Cubic CoCuGa2 from first principles

This crystal was derived from CoCuAl2 (Fm-3m; itself made from IrCoAl2 by substitution) by replacing Al by Ga.

How was it computed?
We optimised the atoms and lattice with plane-wave PBEsol, keeping the symmetry. For comparison we relaxed it with the machine-learned potential PET-OMat-S.

Computing times, on virtual CPUs of a shared Intel Xeon (Granite Rapids) server
Method | k-points | One run
PBEsol | 12×12×12 | 18 s on 1 CPU
PET-OMat-S | n/a | under 1 s on 1 CPU
One run is the wall time to compute the 4-atom cell from scratch, at fixed geometry with those k-points, plus any analysis of its bands, orbitals and charges, which differs between methods.

The properties listed below are for a state with no moment on Co. The plasma energy is the unscreened one, from the bands' slopes on the Fermi surface, which was sampled on a fine grid of its own, and not on the k-mesh. It is not the plasmon's energy, which is shifted by transitions between bands. Among metals that have been measured, Drude fits to optical data mostly come within 10% of such values for simple and noble metals. They are up to about 40% lower for transition metals and their compounds, and lower still for strongly correlated ones. The product ρλ of resistivity and mean free path follows from the Fermi surface alone, which was sampled on a fine grid of its own, and not on the k-mesh. It assumes one mean free path λ for all electrons, and gives neither ρ nor λ by itself. The smaller it is, the less resistivity a thin film's or wire's surfaces add. As a guide to real films it is rough: among metals that have been measured, fits to resistivity against thickness match it for some, and are larger for most, at times tenfold.

What does the calculation predict?
Property | Method and value
Formation energy (eV/atom) | PBEsol gives −0.149, PET-OMat-S gives −0.100
Volume per atom (Å³) | PBEsol gives 12.19, PET-OMat-S gives 12.80
Drude plasma energy (mean over directions), in eV | PBEsol gives 6.32
Resistivity times mean free path, ρλ (mean over directions), in 10⁻¹⁶ Ω m² | PBEsol gives 7.66

It has no band gap in PBEsol, and the states at the Fermi level are mainly Co d and Ga p.

What is known of its stability?
At 0 K, PBEsol finds an imaginary vibration in a supercell of 108 atoms, which may only come from too few k-points.

Where are the atoms?
The crystal is cubic (Fm-3m). Its primitive cell in POSCAR format:
CoCuGa2
1.0
0 2.8994 2.8994
2.8994 0 2.8994
2.8994 2.8994 0
Ga Co Cu
2 1 1
Direct
0.25 0.25 0.25
0.75 0.75 0.75
0 0 0
0.5 0.5 0.5